Relaxed structures: Zr4Ti2NbN7

The amount of C in Zr4Ti2NbN7 was varied, by putting it in place of one N atom (site 3 of 4) in cells of 56 and 14 atoms. In each cell the atoms and the lattice relaxed.

Zr4Ti2NbN7 (R-3m), relaxed in r2SCAN (our DFT code):
{"group": "R-3m", "cell": {"a": 3.158, "c": 54.137}, "sites": [["N", "3a", 0, 0, 0], ["N", "6c", 0, 0, 0.1432], ["N", "6c", 0, 0, 0.2833], ["N", "6c", 0, 0, 0.4332], ["Nb", "3b", 0, 0, 0.5], ["Ti", "6c", 0, 0, 0.2116], ["Zr", "6c", 0, 0, 0.0749], ["Zr", "6c", 0, 0, 0.3583]]}

Zr4Ti2NbN7 (R-3m), relaxed in PBEsol (our DFT code):
{"group": "R-3m", "cell": {"a": 3.135, "c": 53.752}, "sites": [["N", "3a", 0, 0, 0], ["N", "6c", 0, 0, 0.1432], ["N", "6c", 0, 0, 0.2833], ["N", "6c", 0, 0, 0.4334], ["Nb", "3b", 0, 0, 0.5], ["Ti", "6c", 0, 0, 0.2116], ["Zr", "6c", 0, 0, 0.0749], ["Zr", "6c", 0, 0, 0.3583]]}

Zr4Ti2NbN7 (R-3m), relaxed in r2SCAN+SOC (our DFT code):
{"group": "R-3m", "cell": {"a": 3.159, "c": 54.129}, "sites": [["N", "3a", 0, 0, 0], ["N", "6c", 0, 0, 0.1432], ["N", "6c", 0, 0, 0.2833], ["N", "6c", 0, 0, 0.4332], ["Nb", "3b", 0, 0, 0.5], ["Ti", "6c", 0, 0, 0.2115], ["Zr", "6c", 0, 0, 0.0749], ["Zr", "6c", 0, 0, 0.3583]]}

Zr4Ti2NbN7 (R-3m), relaxed in r2SCAN-L (VASP):
{"group": "R-3m", "cell": {"a": 3.163, "c": 54.229}, "sites": [["N", "3a", 0, 0, 0], ["N", "6c", 0, 0, 0.1431], ["N", "6c", 0, 0, 0.2833], ["N", "6c", 0, 0, 0.4333], ["Nb", "3b", 0, 0, 0.5], ["Ti", "6c", 0, 0, 0.2116], ["Zr", "6c", 0, 0, 0.0748], ["Zr", "6c", 0, 0, 0.3583]]}

Zr4Ti2NbN7 (R-3m), relaxed in HSE06 (our DFT code):
{"group": "R-3m", "cell": {"a": 3.138, "c": 53.867}, "sites": [["N", "3a", 0, 0, 0], ["N", "6c", 0, 0, 0.1431], ["N", "6c", 0, 0, 0.2833], ["N", "6c", 0, 0, 0.4334], ["Nb", "3b", 0, 0, 0.5], ["Ti", "6c", 0, 0, 0.2114], ["Zr", "6c", 0, 0, 0.0749], ["Zr", "6c", 0, 0, 0.3583]]}

C substituting for N (site 3 of 4) in Zr4Ti2NbN7 (R-3m), 3.57% C, relaxed in r2SCAN (our DFT code):
56
Lattice="3.1585 -5.4707 0 3.157 5.4698 -0.0084 -0.0245 3.633 18.1003" pbc="T T T"
Zr 3.162 -3.647 1.347
Zr 1.582 -0.911 1.343
Zr 4.741 -0.912 1.339
Zr 3.161 1.824 1.339
N 3.169 -1.819 2.697
N 1.59 0.917 2.697
N 4.739 0.911 2.7
N 3.161 3.647 2.7
Zr 3.161 0 4.048
Zr 1.585 2.737 4.049
Zr 4.748 2.74 4.033
Zr 3.169 5.475 4.033
N 3.156 -3.65 5.411
N 1.582 -0.912 5.415
N 4.753 -0.903 5.391
N 3.175 1.831 5.391
Ti 3.181 -1.818 6.593
Ti 1.597 0.926 6.593
Ti 4.742 0.913 6.577
Ti 3.177 3.656 6.568
N 3.193 0.018 7.695
N 1.611 2.752 7.683
N 4.727 2.726 7.797
N 3.146 5.464 7.797
Nb 4.626 -0.996 9.036
Nb 1.67 -0.861 9.011
Nb 3.031 1.767 9.036
Nb 0.094 1.876 9.02
N 4.716 0.898 10.243
N 3.143 3.637 10.238
N 3.107 -1.846 10.361
N 1.535 0.877 10.361
Ti 3.116 -0.026 11.486
Ti 1.513 2.696 11.497
Ti 4.742 2.703 11.491
Ti 3.134 5.489 11.491
N 3.137 1.809 12.66
N 1.557 4.546 12.66
N 4.7 4.536 12.671
C 3.12 7.271 12.673
Zr 3.132 -1.848 14.031
Zr 1.546 0.899 14.031
Zr 4.713 0.896 14.031
Zr 3.127 3.627 14.029
N 3.131 -0.017 15.406
N 1.559 2.722 15.389
N 4.704 2.722 15.381
N 3.132 5.446 15.381
Zr 3.132 1.812 16.749
Zr 1.557 4.54 16.749
Zr 4.711 4.542 16.742
Zr 3.136 7.28 16.732
N 1.558 0.896 18.095
N -0.023 3.634 18.095
N 3.136 3.633 18.091
N 1.555 6.367 18.087

C substituting for N (site 3 of 4) in Zr4Ti2NbN7 (R-3m), 3.57% C, relaxed in PBEsol (our DFT code):
56
Lattice="3.1374 -5.4342 0 3.136 5.4334 -0.004 -0.0118 3.616 17.9526" pbc="T T T"
Zr 3.14 -3.623 1.337
Zr 1.571 -0.906 1.335
Zr 4.709 -0.906 1.333
Zr 3.139 1.812 1.333
N 3.144 -1.809 2.68
N 1.575 0.908 2.68
N 4.706 0.904 2.683
N 3.139 3.622 2.684
Zr 3.139 -0.001 4.019
Zr 1.571 2.717 4.02
Zr 4.712 2.719 4.012
Zr 3.144 5.437 4.012
N 3.135 -3.626 5.377
N 1.568 -0.907 5.379
N 4.716 -0.901 5.362
N 3.148 1.816 5.362
Ti 3.153 -1.807 6.537
Ti 1.582 0.915 6.537
Ti 4.705 0.904 6.533
Ti 3.142 3.624 6.529
N 3.157 0.01 7.65
N 1.588 2.727 7.651
N 4.697 2.709 7.737
N 3.127 5.428 7.737
Nb 1.64 -0.866 8.947
Nb 4.627 -0.958 8.959
Nb 3.054 1.766 8.959
Nb 0.072 1.851 8.955
N 4.7 0.901 10.168
N 3.135 3.62 10.16
N 3.11 -1.821 10.257
N 1.548 0.885 10.257
Ti 3.113 -0.015 11.39
Ti 1.524 2.69 11.394
Ti 4.722 2.699 11.391
Ti 3.131 5.455 11.391
N 3.13 1.807 12.549
N 1.562 4.523 12.549
N 4.685 4.515 12.56
C 3.118 7.233 12.565
Zr 3.126 -1.823 13.915
Zr 1.555 0.9 13.915
Zr 4.694 0.898 13.915
Zr 3.122 3.613 13.912
N 3.125 -0.008 15.276
N 1.561 2.712 15.259
N 4.689 2.712 15.254
N 3.126 5.42 15.254
Zr 3.126 1.806 16.61
Zr 1.56 4.519 16.61
Zr 4.693 4.52 16.607
Zr 3.128 7.239 16.597
N 1.559 0.898 17.947
N -0.01 3.617 17.947
N 3.127 3.616 17.947
N 1.558 6.332 17.943

C substituting for N (site 3 of 4) in Zr4Ti2NbN7 (R-3m), 14.3% C, relaxed in r2SCAN (our DFT code):
14
Lattice="3.17 0 0 -1.585 -2.7453 0 0 1.8302 -18.1165" pbc="T T T"
N 1.585 -0.915 -18.101
Zr 1.585 0.915 -16.746
N 0 0 -15.382
Zr 1.585 -0.915 -14.053
N 1.585 0.915 -12.708
Ti 0 0 -11.494
N 1.585 -0.915 -10.364
Nb 1.585 0.915 -9.113
N 0 0 -7.858
Ti 1.585 -0.915 -6.595
C 0 -1.83 -5.428
Zr 0 0 -4.062
N 1.585 -0.915 -2.656
Zr 0 -1.83 -1.315

C substituting for N (site 3 of 4) in Zr4Ti2NbN7 (R-3m), 14.3% C, relaxed in PBEsol (our DFT code):
14
Lattice="3.1465 0 0 -1.5733 -2.725 0 0 1.8167 -17.9828" pbc="T T T"
N 1.573 -0.908 -17.965
Zr 1.573 0.908 -16.623
N 0 0 -15.271
Zr 1.573 -0.908 -13.946
N 1.573 0.908 -12.603
Ti 0 0 -11.418
N 1.573 -0.908 -10.282
Nb 1.573 0.908 -9.036
N 0 0 -7.792
Ti 1.573 -0.908 -6.558
C 0 -1.817 -5.393
Zr 0 0 -4.03
N 1.573 -0.908 -2.646
Zr 0 -1.817 -1.309

C substituting for N (site 3 of 4) in Zr4Ti2NbN7 (R-3m), 14.3% C, relaxed in r2SCAN+SOC (our DFT code):
14
Lattice="3.1703 0 0 -1.5851 -2.7455 0 0 1.8304 -18.1146" pbc="T T T"
N 1.585 -0.915 -18.099
Zr 1.585 0.915 -16.744
N 0 0 -15.38
Zr 1.585 -0.915 -14.051
N 1.585 0.915 -12.707
Ti 0 0 -11.492
N 1.585 -0.915 -10.363
Nb 1.585 0.915 -9.112
N 0 0 -7.857
Ti 1.585 -0.915 -6.594
C 0 -1.83 -5.427
Zr 0 0 -4.062
N 1.585 -0.915 -2.655
Zr 0 -1.83 -1.315

C substituting for N (site 3 of 4) in Zr4Ti2NbN7 (R-3m), 14.3% C, relaxed in r2SCAN-L (VASP):
14
Lattice="3.1741 0 0 -1.587 -2.7488 0 0 1.8325 -18.1408" pbc="T T T"
N 1.587 -0.916 -18.126
Zr 1.587 0.916 -16.769
N 0 0 -15.403
Zr 1.587 -0.916 -14.072
N 1.587 0.916 -12.723
Ti 0 0 -11.511
N 1.587 -0.916 -10.381
Nb 1.587 0.916 -9.122
N 0 0 -7.862
Ti 1.587 -0.916 -6.604
C 0 -1.833 -5.436
Zr 0 0 -4.068
N 1.587 -0.916 -2.663
Zr 0 -1.833 -1.318

C substituting for N (site 3 of 4) in Zr4Ti2NbN7 (R-3m), 14.3% C, relaxed in HSE06 (our DFT code):
14
Lattice="3.1495 0 0 -1.5748 -2.7276 0 0 1.8184 -18.035" pbc="T T T"
N 1.575 -0.909 -18.016
Zr 1.575 0.909 -16.665
N 0 0 -15.312
Zr 1.575 -0.909 -13.983
N 1.575 0.909 -12.643
Ti 0 0 -11.428
N 1.575 -0.909 -10.323
Nb 1.575 0.909 -9.08
N 0 0 -7.817
Ti 1.575 -0.909 -6.572
C 0 -1.818 -5.413
Zr 0 0 -4.047
N 1.575 -0.909 -2.648
Zr 0 -1.818 -1.314
